Computed properties of SrHfSb (I4/mmm)

This crystal was modelled from SrScSb (I4/mmm) by replacing Sc by Hf.

The geometry is from r2SCAN (VASP, 450 eV cutoff) under symmetry constraints. Single-point runs followed with v2-sregTM (VASP). Values from PBEsol (GPAW) and the machine-learned potential SevenNet-l3i5 follow a separate relaxation.

Computing times, on virtual CPUs of a shared Intel Xeon server
Method | k-points | One run
r2SCAN (VASP) | 9×9×9 | not given
r2SCAN (GPAW) | 9×9×9 | 16 min on 8 CPUs
PBEsol (GPAW) | 9×9×9 | 5 min on 8 CPUs
v2-sregTM (VASP) | 9×9×9 | not given
LAK (VASP) | 9×9×9 | not given
SevenNet-l3i5 | n/a | under 1 s on 1 CPU
One run is the wall time to compute the 6-atom cell from scratch, at fixed geometry with those k-points, plus any analysis of its bands, orbitals and charges, which differs between methods.

v2-sregTM is a simplified and regularised form of Tao and Mo's meta-GGA. The density of states is a broadened average over interpolated bands, and can be 20% or more from the value at the Fermi level itself.

Tetragonal, I4/mmm (No. 139), with a = 4.454 Å, c = 17.711 Å
Hf 4c (0, 1/2, 0)
Sr 4e (0, 0, 0.1716)
Sb 4e (0, 0, 0.3834)

At 0 K, SevenNet-l3i5 finds no imaginary vibration in a supercell of 24 atoms.

Method | Formation energy (eV/atom) | Volume per atom (Å³) | Bulk modulus (GPa) | Density of states at E_F (states/eV per atom)
r2SCAN | −0.693 | 29.28 | n/a | 0.75
PBEsol | −0.626 | 28.29 | n/a | 0.89
SevenNet-l3i5 | −0.578 | 29.27 | 45 | n/a
v2-sregTM | n/a | n/a | n/a | 0.84

It has no band gap in r2SCAN, and the states at the Fermi level are mainly Hf d.